Relaxed structures: Pb2ZrTiO6

In Pb2ZrTiO6, every Pb atom was replaced by Ge, Sr, Sn or Ba. Each began in the structure of Pb2ZrTiO6, and the atoms and the lattice relaxed within its symmetry.

Ge2ZrTiO6 (P4mm), unstable to distortion according to a learned potential, relaxed in LDA (VASP):
{"group": "P4mm", "cell": {"a": 3.826, "c": 8.518}, "sites": [["Ge", "1a", 0, 0, 0.4218], ["Ge", "1a", 0, 0, 0.8908], ["O", "1b", 0.5, 0.5, 0.5094], ["O", "1b", 0.5, 0.5, 0.9796], ["O", "2c", 0, 0.5, 0.2857], ["O", "2c", 0, 0.5, 0.7617], ["Ti", "1b", 0.5, 0.5, 0.7116], ["Zr", "1b", 0.5, 0.5, 0.2019]]}

Sn2ZrTiO6 (P4mm), unstable to distortion according to a learned potential, relaxed in LDA (VASP):
{"group": "P4mm", "cell": {"a": 3.905, "c": 8.49}, "sites": [["O", "1b", 0.5, 0.5, 0.5071], ["O", "1b", 0.5, 0.5, 0.9759], ["O", "2c", 0, 0.5, 0.2762], ["O", "2c", 0, 0.5, 0.7545], ["Sn", "1a", 0, 0, 0.4394], ["Sn", "1a", 0, 0, 0.91], ["Ti", "1b", 0.5, 0.5, 0.7128], ["Zr", "1b", 0.5, 0.5, 0.2031]]}

Ba2ZrTiO6 (P4mm), unstable to distortion according to a learned potential, relaxed in LDA (VASP):
{"group": "P4mm", "cell": {"a": 4.074, "c": 8.081}, "sites": [["Ba", "1a", 0, 0, 0.4908], ["Ba", "1a", 0, 0, 0.9703], ["O", "1b", 0.5, 0.5, 0.4929], ["O", "1b", 0.5, 0.5, 0.9695], ["O", "2c", 0, 0.5, 0.2318], ["O", "2c", 0, 0.5, 0.7311], ["Ti", "1b", 0.5, 0.5, 0.7304], ["Zr", "1b", 0.5, 0.5, 0.2303]]}

Ba2ZrTiO6 (P4mm), held on the lattice of Pb2ZrTiO6, relaxed in LDA (VASP):
{"group": "P4mm", "cell": {"a": 3.967, "c": 8.29}, "sites": [["Ba", "1a", 0, 0, 0.4838], ["Ba", "1a", 0, 0, 0.9605], ["O", "1b", 0.5, 0.5, 0.4974], ["O", "1b", 0.5, 0.5, 0.9726], ["O", "2c", 0, 0.5, 0.2462], ["O", "2c", 0, 0.5, 0.7328], ["Ti", "1b", 0.5, 0.5, 0.7197], ["Zr", "1b", 0.5, 0.5, 0.2177]]}
